Relaxed structures: RhPt2Sn

In RhPt2Sn, every Rh atom was replaced by Co, Ir or Au. Each began in the structure of RhPt2Sn, and the atoms and the lattice relaxed within its symmetry.

RhPt2Sn (P4/mmm), relaxed in LDA (VASP):
{"group": "P4/mmm", "cell": {"a": 3.908, "c": 4.027}, "sites": [["Pt", "2e", 0, 0.5, 0.5], ["Rh", "1a", 0, 0, 0], ["Sn", "1c", 0.5, 0.5, 0]]}

RhPt2Sn (P4/mmm), relaxed in optB88-vdW (SIESTA):
{"group": "P4/mmm", "cell": {"a": 4.005, "c": 4.12}, "sites": [["Pt", "2e", 0, 0.5, 0.5], ["Rh", "1a", 0, 0, 0], ["Sn", "1c", 0.5, 0.5, 0]]}

CoPt2Sn (P4/mmm), spin-polarized, not the ground state, relaxed in PBEsol (our DFT code):
{"group": "P4/mmm", "cell": {"a": 3.885, "c": 3.955}, "sites": [["Co", "1a", 0, 0, 0], ["Pt", "2e", 0, 0.5, 0.5], ["Sn", "1c", 0.5, 0.5, 0]]}

CoPt2Sn (P4/mmm), spin-polarized, not the ground state, relaxed in LDA (VASP):
{"group": "P4/mmm", "cell": {"a": 3.86, "c": 3.929}, "sites": [["Co", "1a", 0, 0, 0], ["Pt", "2e", 0, 0.5, 0.5], ["Sn", "1c", 0.5, 0.5, 0]]}

CoPt2Sn (P4/mmm), spin-polarized, not the ground state, relaxed in r2SCAN+rVV10 (our DFT code):
{"group": "P4/mmm", "cell": {"a": 3.933, "c": 3.947}, "sites": [["Co", "1a", 0, 0, 0], ["Pt", "2e", 0, 0.5, 0.5], ["Sn", "1c", 0.5, 0.5, 0]]}

CoPt2Sn (P4/mmm), spin-polarized, not the ground state, relaxed in HSE06 (our DFT code):
{"group": "P4/mmm", "cell": {"a": 3.987, "c": 3.914}, "sites": [["Co", "1a", 0, 0, 0], ["Pt", "2e", 0, 0.5, 0.5], ["Sn", "1c", 0.5, 0.5, 0]]}

IrPt2Sn (P4/mmm), relaxed in PBEsol (our DFT code):
{"group": "P4/mmm", "cell": {"a": 3.937, "c": 4.067}, "sites": [["Ir", "1a", 0, 0, 0], ["Pt", "2e", 0, 0.5, 0.5], ["Sn", "1c", 0.5, 0.5, 0]]}

IrPt2Sn (P4/mmm), relaxed in LDA (VASP):
{"group": "P4/mmm", "cell": {"a": 3.92, "c": 4.052}, "sites": [["Ir", "1a", 0, 0, 0], ["Pt", "2e", 0, 0.5, 0.5], ["Sn", "1c", 0.5, 0.5, 0]]}

IrPt2Sn (P4/mmm), relaxed in r2SCAN+rVV10 (our DFT code):
{"group": "P4/mmm", "cell": {"a": 3.94, "c": 4.067}, "sites": [["Ir", "1a", 0, 0, 0], ["Pt", "2e", 0, 0.5, 0.5], ["Sn", "1c", 0.5, 0.5, 0]]}

IrPt2Sn (P4/mmm), relaxed in HSE06 (our DFT code):
{"group": "P4/mmm", "cell": {"a": 3.943, "c": 4.061}, "sites": [["Ir", "1a", 0, 0, 0], ["Pt", "2e", 0, 0.5, 0.5], ["Sn", "1c", 0.5, 0.5, 0]]}

AuPt2Sn (P4/mmm), relaxed in PBEsol (our DFT code):
{"group": "P4/mmm", "cell": {"a": 4.089, "c": 4.002}, "sites": [["Au", "1a", 0, 0, 0], ["Pt", "2e", 0, 0.5, 0.5], ["Sn", "1c", 0.5, 0.5, 0]]}

AuPt2Sn (P4/mmm), relaxed in LDA (VASP):
{"group": "P4/mmm", "cell": {"a": 4.067, "c": 3.98}, "sites": [["Au", "1a", 0, 0, 0], ["Pt", "2e", 0, 0.5, 0.5], ["Sn", "1c", 0.5, 0.5, 0]]}

AuPt2Sn (P4/mmm), relaxed in r2SCAN+rVV10 (our DFT code):
{"group": "P4/mmm", "cell": {"a": 4.096, "c": 4.003}, "sites": [["Au", "1a", 0, 0, 0], ["Pt", "2e", 0, 0.5, 0.5], ["Sn", "1c", 0.5, 0.5, 0]]}

AuPt2Sn (P4/mmm), relaxed in HSE06 (our DFT code):
{"group": "P4/mmm", "cell": {"a": 4.111, "c": 4.002}, "sites": [["Au", "1a", 0, 0, 0], ["Pt", "2e", 0, 0.5, 0.5], ["Sn", "1c", 0.5, 0.5, 0]]}

AuPt2Sn (P4/mmm), relaxed in optB88-vdW (SIESTA):
{"group": "P4/mmm", "cell": {"a": 4.179, "c": 4.056}, "sites": [["Au", "1a", 0, 0, 0], ["Pt", "2e", 0, 0.5, 0.5], ["Sn", "1c", 0.5, 0.5, 0]]}

CoPt2Sn (P4/mmm), held on the lattice of RhPt2Sn, spin-polarized, relaxed in r2SCAN (our DFT code):
{"group": "P4/mmm", "cell": {"a": 3.95, "c": 4.061}, "sites": [["Co", "1a", 0, 0, 0], ["Pt", "2e", 0, 0.5, 0.5], ["Sn", "1c", 0.5, 0.5, 0]]}

CoPt2Sn (P4/mmm), held on the lattice of RhPt2Sn, spin-polarized, relaxed in PBEsol (our DFT code):
{"group": "P4/mmm", "cell": {"a": 3.928, "c": 4.047}, "sites": [["Co", "1a", 0, 0, 0], ["Pt", "2e", 0, 0.5, 0.5], ["Sn", "1c", 0.5, 0.5, 0]]}

CoPt2Sn (P4/mmm), held on the lattice of RhPt2Sn, spin-polarized, relaxed in LDA (VASP):
{"group": "P4/mmm", "cell": {"a": 3.908, "c": 4.027}, "sites": [["Co", "1a", 0, 0, 0], ["Pt", "2e", 0, 0.5, 0.5], ["Sn", "1c", 0.5, 0.5, 0]]}

CoPt2Sn (P4/mmm), held on the lattice of RhPt2Sn, spin-polarized, relaxed in r2SCAN+rVV10 (our DFT code):
{"group": "P4/mmm", "cell": {"a": 3.936, "c": 4.046}, "sites": [["Co", "1a", 0, 0, 0], ["Pt", "2e", 0, 0.5, 0.5], ["Sn", "1c", 0.5, 0.5, 0]]}

CoPt2Sn (P4/mmm), held on the lattice of RhPt2Sn, spin-polarized, relaxed in HSE06 (our DFT code):
{"group": "P4/mmm", "cell": {"a": 3.936, "c": 4.045}, "sites": [["Co", "1a", 0, 0, 0], ["Pt", "2e", 0, 0.5, 0.5], ["Sn", "1c", 0.5, 0.5, 0]]}
